Relaxed structures: La2Au4GaSi3

In La2Au4GaSi3, one Si atom in 9 (4-fold site) was replaced by Al or In. All runs used one cell of 30 atoms, in which the atoms and the lattice relaxed.

La2Au4GaSi3 (C222), relaxed in r2SCAN:
{"group": "C222", "cell": {"a": 6.182, "b": 6.188, "c": 10.412}, "sites": [["Au", "2a", 0, 0, 0], ["Au", "2b", 0, 0.5, 0], ["Au", "4k", 0.25, 0.25, 0.6308], ["Ga", "2c", 0, 0.5, 0.5], ["La", "4k", 0.25, 0.25, 0.2473], ["Si", "2d", 0, 0, 0.5], ["Si", "4k", 0.25, 0.25, 0.868]]}

La2Au4GaSi3 (C222), relaxed in PBEsol:
{"group": "C222", "cell": {"a": 6.13, "b": 6.132, "c": 10.326}, "sites": [["Au", "2a", 0, 0, 0], ["Au", "2b", 0, 0.5, 0], ["Au", "4k", 0.25, 0.25, 0.6311], ["Ga", "2c", 0, 0.5, 0.5], ["La", "4k", 0.25, 0.25, 0.248], ["Si", "2d", 0, 0, 0.5], ["Si", "4k", 0.25, 0.25, 0.8679]]}

La2Au4GaSi3 (started in C222), relaxed in HSE06:
{"group": "P-4m2", "cell": {"a": 4.349, "c": 10.482}, "sites": [["Au", "1a", 0, 0, 0], ["Au", "1b", 0.5, 0.5, 0], ["Au", "2g", 0, 0.5, 0.3681], ["Ga", "1c", 0.5, 0.5, 0.5], ["La", "2g", 0, 0.5, 0.7536], ["Si", "1d", 0, 0, 0.5], ["Si", "2g", 0, 0.5, 0.1326]]}

La2Au4GaSi3 (C222), relaxed in HSE12s:
{"group": "C222", "cell": {"a": 6.15, "b": 6.153, "c": 10.497}, "sites": [["Au", "2a", 0, 0, 0], ["Au", "2b", 0, 0.5, 0], ["Au", "4k", 0.25, 0.25, 0.6321], ["Ga", "2c", 0, 0.5, 0.5], ["La", "4k", 0.25, 0.25, 0.246], ["Si", "2d", 0, 0, 0.5], ["Si", "4k", 0.25, 0.25, 0.8675]]}

Al substituting for Si (4-fold site) in La2Au4GaSi3 (C222), 1 in 9, relaxed in r2SCAN:
{"group": "C222", "cell": {"a": 6.17, "b": 18.516, "c": 10.49}, "sites": [["Al", "2d", 0, 0, 0.5], ["Au", "2a", 0, 0, 0], ["Au", "2b", 0, 0.5, 0], ["Au", "4g", 0, 0.1673, 0], ["Au", "4g", 0, 0.3322, 0], ["Au", "4k", 0.25, 0.25, 0.372], ["Au", "8l", 0.2454, 0.4162, 0.6339], ["Ga", "2c", 0, 0.5, 0.5], ["Ga", "4h", 0, 0.1634, 0.5], ["La", "4k", 0.25, 0.25, 0.7526], ["La", "8l", 0.2494, 0.416, 0.2434], ["Si", "4h", 0, 0.3337, 0.5], ["Si", "4k", 0.25, 0.25, 0.1348], ["Si", "8l", 0.2499, 0.4164, 0.8685]]}

Al substituting for Si (4-fold site) in La2Au4GaSi3 (C222), 1 in 9, relaxed in PBEsol:
{"group": "C222", "cell": {"a": 6.117, "b": 18.352, "c": 10.41}, "sites": [["Al", "2d", 0, 0, 0.5], ["Au", "2a", 0, 0, 0], ["Au", "2b", 0, 0.5, 0], ["Au", "4g", 0, 0.1673, 0], ["Au", "4g", 0, 0.3323, 0], ["Au", "4k", 0.25, 0.25, 0.3712], ["Au", "8l", 0.245, 0.416, 0.6344], ["Ga", "2c", 0, 0.5, 0.5], ["Ga", "4h", 0, 0.1638, 0.5], ["La", "4k", 0.25, 0.25, 0.7523], ["La", "8l", 0.2496, 0.4161, 0.2442], ["Si", "4h", 0, 0.3335, 0.5], ["Si", "4k", 0.25, 0.25, 0.1349], ["Si", "8l", 0.25, 0.0836, 0.8684]]}

Al substituting for Si (4-fold site) in La2Au4GaSi3 (C222), 1 in 9, relaxed in HSE06:
{"group": "C222", "cell": {"a": 6.148, "b": 18.42, "c": 10.546}, "sites": [["Al", "2d", 0, 0, 0.5], ["Au", "2a", 0, 0, 0], ["Au", "2b", 0, 0.5, 0], ["Au", "4g", 0, 0.167, 0], ["Au", "4g", 0, 0.3324, 0], ["Au", "4k", 0.25, 0.25, 0.3702], ["Au", "8l", 0.2452, 0.4159, 0.6345], ["Ga", "2c", 0, 0.5, 0.5], ["Ga", "4h", 0, 0.1639, 0.5], ["La", "4k", 0.25, 0.25, 0.7537], ["La", "8l", 0.2495, 0.416, 0.2431], ["Si", "4h", 0, 0.3335, 0.5], ["Si", "4k", 0.25, 0.25, 0.135], ["Si", "8l", 0.2499, 0.4166, 0.8676]]}

Al substituting for Si (4-fold site) in La2Au4GaSi3 (C222), 1 in 9, relaxed in HSE12s:
{"group": "C222", "cell": {"a": 6.148, "b": 18.426, "c": 10.56}, "sites": [["Al", "2d", 0, 0, 0.5], ["Au", "2a", 0, 0, 0], ["Au", "2b", 0, 0.5, 0], ["Au", "4g", 0, 0.167, 0], ["Au", "4g", 0, 0.3324, 0], ["Au", "4k", 0.25, 0.25, 0.3701], ["Au", "8l", 0.2454, 0.416, 0.6345], ["Ga", "2c", 0, 0.5, 0.5], ["Ga", "4h", 0, 0.164, 0.5], ["La", "4k", 0.25, 0.25, 0.7539], ["La", "8l", 0.2494, 0.416, 0.2428], ["Si", "4h", 0, 0.3335, 0.5], ["Si", "4k", 0.25, 0.25, 0.1348], ["Si", "8l", 0.2499, 0.4166, 0.8677]]}

In substituting for Si (4-fold site) in La2Au4GaSi3 (C222), 1 in 9, relaxed in r2SCAN:
{"group": "C222", "cell": {"a": 6.19, "b": 18.573, "c": 10.568}, "sites": [["Au", "2a", 0, 0, 0], ["Au", "2b", 0, 0.5, 0], ["Au", "4g", 0, 0.1675, 0], ["Au", "4g", 0, 0.332, 0], ["Au", "4k", 0.25, 0.25, 0.369], ["Au", "8l", 0.2324, 0.4116, 0.6393], ["Ga", "2c", 0, 0.5, 0.5], ["Ga", "4h", 0, 0.1649, 0.5], ["In", "2d", 0, 0, 0.5], ["La", "4k", 0.25, 0.25, 0.7564], ["La", "8l", 0.2487, 0.084, 0.24], ["Si", "4h", 0, 0.3314, 0.5], ["Si", "4k", 0.25, 0.25, 0.1338], ["Si", "8l", 0.2491, 0.4163, 0.8708]]}

In substituting for Si (4-fold site) in La2Au4GaSi3 (C222), 1 in 9, relaxed in PBEsol:
{"group": "C222", "cell": {"a": 6.134, "b": 18.404, "c": 10.491}, "sites": [["Au", "2a", 0, 0, 0], ["Au", "2b", 0, 0.5, 0], ["Au", "4g", 0, 0.1676, 0], ["Au", "4g", 0, 0.332, 0], ["Au", "4k", 0.25, 0.25, 0.3686], ["Au", "8l", 0.2323, 0.4117, 0.6398], ["Ga", "2c", 0, 0.5, 0.5], ["Ga", "4h", 0, 0.1649, 0.5], ["In", "2d", 0, 0, 0.5], ["La", "4k", 0.25, 0.25, 0.7557], ["La", "8l", 0.2482, 0.0839, 0.2407], ["Si", "4h", 0, 0.3314, 0.5], ["Si", "4k", 0.25, 0.25, 0.1341], ["Si", "8l", 0.2492, 0.4163, 0.8708]]}

In substituting for Si (4-fold site) in La2Au4GaSi3 (C222), 1 in 9, relaxed in HSE06:
{"group": "C222", "cell": {"a": 6.165, "b": 18.475, "c": 10.634}, "sites": [["Au", "2a", 0, 0, 0], ["Au", "2b", 0, 0.5, 0], ["Au", "4g", 0, 0.1673, 0], ["Au", "4g", 0, 0.3322, 0], ["Au", "4k", 0.25, 0.25, 0.3676], ["Au", "8l", 0.2325, 0.4116, 0.64], ["Ga", "2c", 0, 0.5, 0.5], ["Ga", "4h", 0, 0.1653, 0.5], ["In", "2d", 0, 0, 0.5], ["La", "4k", 0.25, 0.25, 0.7575], ["La", "8l", 0.2485, 0.084, 0.2389], ["Si", "4h", 0, 0.3315, 0.5], ["Si", "4k", 0.25, 0.25, 0.1339], ["Si", "8l", 0.249, 0.4164, 0.87]]}

In substituting for Si (4-fold site) in La2Au4GaSi3 (C222), 1 in 9, relaxed in HSE12s:
{"group": "C222", "cell": {"a": 6.165, "b": 18.481, "c": 10.648}, "sites": [["Au", "2a", 0, 0, 0], ["Au", "2b", 0, 0.5, 0], ["Au", "4g", 0, 0.1673, 0], ["Au", "4g", 0, 0.3322, 0], ["Au", "4k", 0.25, 0.25, 0.3675], ["Au", "8l", 0.2327, 0.4116, 0.64], ["Ga", "2c", 0, 0.5, 0.5], ["Ga", "4h", 0, 0.1654, 0.5], ["In", "2d", 0, 0, 0.5], ["La", "4k", 0.25, 0.25, 0.7577], ["La", "8l", 0.2485, 0.084, 0.2387], ["Si", "4h", 0, 0.3315, 0.5], ["Si", "4k", 0.25, 0.25, 0.1338], ["Si", "8l", 0.2491, 0.4164, 0.87]]}
